Zr4TiC5 (C2/m)

The starting structure is that of ZrC (Fm-3m), with 1/5 of the Zr replaced by Ti in one ordered arrangement.

Structure relaxed by PBE in the program Quantum ESPRESSO. Relaxed separately: the machine-learned potential PET-MAD-S 1.6.

Computing times, on virtual CPUs of a shared server
Method | k-points | One run
PBE (Quantum ESPRESSO) | 11×11×11 | 3.7 min on 16 CPUs
r2SCAN (VASP) | 11×11×11 | not given
PET-MAD-S 1.6 | n/a | under 1 s on 1 CPU
One run is the wall time to compute the 10-atom cell from scratch, at fixed geometry with those k-points, plus any analysis of its bands, orbitals and charges, which differs between methods.

The density of states is a broadened average over interpolated bands, and can be 20% or more from the value at the Fermi level itself. The formation energy's elemental references include diamond-cubic C.

Monoclinic, C2/m (No. 12), with a = 10.878 Å, b = 3.285 Å, c = 8.035 Å, β = 119.5°
C 4i (0.6959, 0, 0.292), 4i (0.9043, 0, 0.096), 2d (0, 1/2, 1/2)
Ti 2b (0, 1/2, 0)
Zr 4i (0.2991, 0, 0.197), 4i (0.0997, 0, 0.397)

At 0 K, PET-MAD-S 1.6 finds no imaginary vibration in a supercell of 80 atoms.

Formation energy (eV/atom): PBE gives −0.878, PET-MAD-S 1.6 gives −1.015
Volume per atom (Å³): PBE gives 12.50, PET-MAD-S 1.6 gives 12.60
Bulk modulus (GPa): PET-MAD-S 1.6 gives 212
Density of states at E_F (states/eV per atom): PBE gives 0.15

It has no band gap in PBE, and the states at the Fermi level are mainly C p and Zr d.